Relaxed structures: Ti4N3

Films of Ti4N3 with (100) faces were cut to different thicknesses. Each has the bulk's composition, and bare surfaces. The in-plane lattice was held at the bulk's, and all atoms relaxed.

Ti4N3 (I4/mmm), relaxed in r2SCAN+D3(BJ):
{"group": "I4/mmm", "cell": {"a": 4.189, "c": 8.456}, "sites": [["N", "2a", 0, 0, 0], ["N", "4d", 0, 0.5, 0.25], ["Ti", "4c", 0, 0.5, 0], ["Ti", "4e", 0, 0, 0.2358]]}

The (100) surface of Ti4N3 (I4/mmm), 4.2 Å film, relaxed in r2SCAN:
14
Lattice="8.4981 0 0 0 4.2082 0 0 0 15.0899" pbc="T T F"
N 2.074 0 6.368
N 6.424 0 6.368
N 4.249 2.104 6.4
Ti 4.249 0 6.549
Ti 0 0 6.557
Ti 2.256 2.104 6.614
Ti 6.243 2.104 6.614
Ti 1.994 0 8.476
Ti 6.505 0 8.476
Ti 0 2.104 8.541
Ti 4.249 2.104 8.532
N 0 0 8.69
N 2.175 2.104 8.722
N 6.323 2.104 8.722

The (100) surface of Ti4N3 (I4/mmm), 4.2 Å film, relaxed in PBEsol:
14
Lattice="8.445 0 0 0 4.1797 0 0 0 15.0899" pbc="T T F"
N 2.062 0 6.375
N 6.383 0 6.375
N 4.223 2.09 6.413
Ti 0 0 6.568
Ti 4.223 0 6.551
Ti 2.243 2.09 6.622
Ti 6.202 2.09 6.622
Ti 1.979 0 8.468
Ti 6.466 0 8.468
Ti 0 2.09 8.539
Ti 4.223 2.09 8.522
N 0 0 8.677
N 2.16 2.09 8.715
N 6.285 2.09 8.715

The (100) surface of Ti4N3 (I4/mmm), 4.2 Å film, relaxed in r2SCAN+D3(BJ):
14
Lattice="8.456 0 0 0 4.1894 0 0 0 15.0899" pbc="T T F"
N 2.062 0 6.364
N 6.394 0 6.364
N 4.228 2.095 6.396
Ti 4.228 0 6.545
Ti 0 0 6.559
Ti 2.237 2.095 6.612
Ti 6.219 2.095 6.612
Ti 1.991 0 8.478
Ti 6.465 0 8.478
Ti 0 2.095 8.545
Ti 4.228 2.095 8.531
N 0 0 8.694
N 2.166 2.095 8.726
N 6.29 2.095 8.726

The (100) surface of Ti4N3 (I4/mmm), 6.3 Å film, relaxed in r2SCAN:
21
Lattice="8.4981 0 0 0 4.2082 0 0 0 17.1797" pbc="T T F"
N 2.086 0 6.37
N 6.412 0 6.37
N 4.249 2.104 6.369
Ti 4.249 0 6.479
Ti 0 0 6.611
Ti 2.276 2.104 6.625
Ti 6.222 2.104 6.625
N 0 0 8.59
Ti 2.105 0 8.59
Ti 6.393 0 8.59
Ti 0 2.104 8.59
N 2.148 2.104 8.59
Ti 4.249 2.104 8.59
N 6.35 2.104 8.59
Ti 0 0 10.569
Ti 2.276 2.104 10.555
Ti 6.222 2.104 10.555
Ti 4.249 0 10.7
N 2.086 0 10.81
N 6.412 0 10.81
N 4.249 2.104 10.811

The (100) surface of Ti4N3 (I4/mmm), 6.3 Å film, relaxed in PBEsol:
21
Lattice="8.445 0 0 0 4.1797 0 0 0 17.1797" pbc="T T F"
N 2.077 0 6.381
N 6.368 0 6.381
N 4.223 2.09 6.398
Ti 4.223 0 6.507
Ti 0 0 6.614
Ti 2.26 2.09 6.634
Ti 6.185 2.09 6.634
N 0 0 8.59
Ti 2.065 0 8.59
Ti 6.38 0 8.59
Ti 0 2.09 8.59
N 2.137 2.09 8.59
Ti 4.223 2.09 8.59
N 6.308 2.09 8.59
Ti 2.26 2.09 10.546
Ti 6.185 2.09 10.546
Ti 0 0 10.566
Ti 4.223 0 10.673
N 2.077 0 10.799
N 6.368 0 10.799
N 4.223 2.09 10.782

The (100) surface of Ti4N3 (I4/mmm), 6.3 Å film, relaxed in r2SCAN+D3(BJ):
21
Lattice="8.456 0 0 0 4.1894 0 0 0 17.1797" pbc="T T F"
N 2.075 0 6.366
N 6.381 0 6.366
N 4.228 2.095 6.368
Ti 4.228 0 6.478
Ti 0 0 6.607
Ti 2.258 2.095 6.624
Ti 6.198 2.095 6.624
N 0 0 8.59
Ti 2.098 0 8.59
Ti 6.358 0 8.59
Ti 0 2.095 8.59
N 2.136 2.095 8.59
Ti 4.228 2.095 8.59
N 6.32 2.095 8.59
Ti 0 0 10.572
Ti 2.258 2.095 10.556
Ti 6.198 2.095 10.556
Ti 4.228 0 10.702
N 2.075 0 10.814
N 6.381 0 10.814
N 4.228 2.095 10.811

The (100) surface of Ti4N3 (I4/mmm), 8.4 Å film, relaxed in r2SCAN:
28
Lattice="8.4981 0 0 0 4.2082 0 0 0 19.2696" pbc="T T F"
N 2.096 0 6.37
N 6.402 0 6.37
N 4.249 2.104 6.435
Ti 0 0 6.557
Ti 4.249 0 6.556
Ti 2.276 2.104 6.619
Ti 6.222 2.104 6.619
Ti 0 2.104 8.497
N 0 0 8.572
Ti 2.027 0 8.599
Ti 6.471 0 8.599
N 2.129 2.104 8.603
Ti 4.249 2.104 8.621
N 6.369 2.104 8.603
Ti 0 0 10.649
N 2.12 0 10.667
N 6.378 0 10.667
Ti 2.222 2.104 10.671
N 4.249 2.104 10.697
Ti 6.276 2.104 10.671
Ti 4.249 0 10.773
Ti 1.973 0 12.65
Ti 6.525 0 12.65
Ti 0 2.104 12.714
Ti 4.249 2.104 12.712
N 0 0 12.834
N 2.153 2.104 12.9
N 6.345 2.104 12.9

The (100) surface of Ti4N3 (I4/mmm), 8.4 Å film, relaxed in PBEsol:
28
Lattice="8.445 0 0 0 4.1797 0 0 0 19.2696" pbc="T T F"
N 2.084 0 6.387
N 6.361 0 6.387
N 4.223 2.09 6.456
Ti 0 0 6.571
Ti 4.223 0 6.562
Ti 2.262 2.09 6.634
Ti 6.183 2.09 6.634
Ti 0 2.09 8.516
N 0 0 8.573
Ti 2.005 0 8.606
Ti 6.441 0 8.606
N 2.118 2.09 8.606
Ti 4.223 2.09 8.624
N 6.327 2.09 8.606
Ti 0 0 10.645
N 2.104 0 10.664
N 6.341 0 10.664
Ti 2.218 2.09 10.664
N 4.223 2.09 10.697
Ti 6.227 2.09 10.664
Ti 4.223 0 10.754
Ti 1.961 0 12.636
Ti 6.484 0 12.636
Ti 0 2.09 12.708
Ti 4.223 2.09 12.699
N 0 0 12.814
N 2.138 2.09 12.883
N 6.307 2.09 12.883

The (100) surface of Ti4N3 (I4/mmm), 8.4 Å film, relaxed in r2SCAN+D3(BJ):
28
Lattice="8.456 0 0 0 4.1894 0 0 0 19.2696" pbc="T T F"
N 2.083 0 6.367
N 6.373 0 6.367
N 4.228 2.095 6.43
Ti 0 0 6.555
Ti 4.228 0 6.55
Ti 2.258 2.095 6.617
Ti 6.198 2.095 6.617
Ti 0 2.095 8.504
N 0 0 8.575
Ti 2.021 0 8.599
Ti 6.435 0 8.599
N 2.119 2.095 8.603
Ti 4.228 2.095 8.616
N 6.337 2.095 8.603
Ti 0 0 10.654
N 2.109 0 10.667
N 6.347 0 10.667
Ti 2.207 2.095 10.67
N 4.228 2.095 10.695
Ti 6.249 2.095 10.67
Ti 4.228 0 10.765
Ti 1.97 0 12.653
Ti 6.486 0 12.653
Ti 0 2.095 12.719
Ti 4.228 2.095 12.714
N 0 0 12.84
N 2.145 2.095 12.902
N 6.311 2.095 12.902

The (100) surface of Ti4N3 (I4/mmm), 10.4 Å film, relaxed in r2SCAN:
35
Lattice="8.4981 0 0 0 4.2082 0 0 0 21.3595" pbc="T T F"
N 2.087 0 6.364
N 6.411 0 6.364
N 4.249 2.104 6.396
Ti 4.249 0 6.519
Ti 0 0 6.563
Ti 2.271 2.104 6.599
Ti 6.228 2.104 6.599
Ti 0 2.104 8.538
N 0 0 8.592
Ti 2.029 0 8.592
Ti 6.469 0 8.592
N 2.139 2.104 8.591
Ti 4.249 2.104 8.578
N 6.359 2.104 8.591
Ti 0 0 10.68
N 2.122 0 10.68
Ti 4.249 0 10.68
N 6.376 0 10.68
Ti 2.26 2.104 10.68
N 4.249 2.104 10.68
Ti 6.238 2.104 10.68
N 0 0 12.767
Ti 2.029 0 12.767
Ti 6.469 0 12.767
Ti 0 2.104 12.821
N 2.139 2.104 12.768
Ti 4.249 2.104 12.782
N 6.359 2.104 12.768
Ti 0 0 14.797
Ti 4.249 0 14.841
Ti 2.271 2.104 14.76
Ti 6.228 2.104 14.76
N 2.087 0 14.995
N 6.411 0 14.995
N 4.249 2.104 14.963

The (100) surface of Ti4N3 (I4/mmm), 10.4 Å film, relaxed in PBEsol:
35
Lattice="8.445 0 0 0 4.1797 0 0 0 21.3595" pbc="T T F"
N 2.077 0 6.388
N 6.368 0 6.388
N 4.223 2.09 6.431
Ti 4.223 0 6.545
Ti 0 0 6.587
Ti 2.257 2.09 6.625
Ti 6.188 2.09 6.625
N 0 0 8.602
Ti 2.008 0 8.607
Ti 6.437 0 8.607
Ti 0 2.09 8.556
N 2.127 2.09 8.604
Ti 4.223 2.09 8.593
N 6.318 2.09 8.604
Ti 0 0 10.68
N 2.11 0 10.68
Ti 4.223 0 10.68
N 6.335 0 10.68
Ti 2.248 2.09 10.68
N 4.223 2.09 10.68
Ti 6.197 2.09 10.68
N 0 0 12.758
Ti 2.008 0 12.753
Ti 6.437 0 12.753
Ti 0 2.09 12.804
N 2.127 2.09 12.756
Ti 4.223 2.09 12.766
N 6.318 2.09 12.756
Ti 2.257 2.09 14.735
Ti 6.188 2.09 14.735
Ti 0 0 14.773
Ti 4.223 0 14.815
N 4.223 2.09 14.929
N 2.077 0 14.971
N 6.368 0 14.971

The (100) surface of Ti4N3 (I4/mmm), 10.4 Å film, relaxed in r2SCAN+D3(BJ):
35
Lattice="8.456 0 0 0 4.1894 0 0 0 21.3595" pbc="T T F"
N 2.075 0 6.366
N 6.381 0 6.366
N 4.228 2.095 6.399
Ti 4.228 0 6.524
Ti 0 0 6.569
Ti 2.252 2.095 6.603
Ti 6.204 2.095 6.603
Ti 0 2.095 8.548
N 0 0 8.597
Ti 2.025 0 8.597
Ti 6.431 0 8.597
N 2.128 2.095 8.596
Ti 4.228 2.095 8.582
N 6.328 2.095 8.596
Ti 0 0 10.68
N 2.111 0 10.68
Ti 4.228 0 10.68
N 6.345 0 10.68
Ti 2.243 2.095 10.68
N 4.228 2.095 10.68
Ti 6.213 2.095 10.68
N 0 0 12.762
Ti 2.025 0 12.763
Ti 6.431 0 12.763
Ti 0 2.095 12.811
N 2.128 2.095 12.763
Ti 4.228 2.095 12.778
N 6.328 2.095 12.763
Ti 0 0 14.79
Ti 4.228 0 14.836
Ti 2.252 2.095 14.756
Ti 6.204 2.095 14.756
N 2.075 0 14.994
N 6.381 0 14.994
N 4.228 2.095 14.96
